Relaxed structures: ZrTe2

One point defect at a time was put into ZrTe2: Te interstitial; Li interstitial; O interstitial. The perfect cell has 27 atoms. Its lattice was held, and the atoms relaxed.

A neutral Te interstitial in ZrTe2 (P-3m1), 27-atom cell, relaxed in PBE+D3(BJ) (VASP):
{"group": "R-3m", "cell": {"a": 11.625, "c": 19.603}, "sites": [["Te", "3a", 0, 0, 0], ["Te", "18h", 0.0814, 0.5407, 0.5901], ["Te", "18h", 0.1084, 0.2168, 0.596], ["Te", "18h", 0.1091, 0.2182, 0.2575], ["Zr", "3b", 0, 0, 0.5], ["Zr", "6c", 0, 0, 0.1617], ["Zr", "18g", 0, 0.3209, 0.5]]}

A neutral O interstitial in ZrTe2 (P-3m1), 27-atom cell, relaxed in PBE+D3(BJ) (VASP):
28
Lattice="5.8123 3.3557 6.5343 -5.8123 3.3557 6.5343 0 -6.7114 6.5343" pbc="T T T"
Te -0.013 -2.171 4.71
Te 1.995 1.105 4.682
Te -1.876 1.192 4.73
Zr -1.91 -3.352 6.521
Zr -3.78 0.024 6.509
Zr 0.085 -0.03 6.541
Zr 3.864 0.026 6.509
Zr 2.023 3.327 6.541
Zr -1.839 3.319 6.658
Te 1.988 -1.215 8.285
Te -1.853 -1.125 8.339
Te 4.001 2.271 8.285
Te 0.006 -4.458 8.364
Te -3.859 2.129 8.429
Te 0.079 2.212 8.406
Te -4.32 -1.96 10.644
Te 3.828 -2.229 11.244
Te 1.972 1.118 11.237
Te -0.016 -2.298 11.264
Te -1.891 1.095 11.265
Te 0.061 4.475 11.265
O -3.603 -2.374 12.836
Zr -5.589 -3.245 12.949
Zr -3.842 -0.219 12.949
Zr 0.044 -0.064 13.043
Te 0.047 2.23 14.842
Te 2.003 -1.158 14.874
Te -1.819 -1.048 14.963
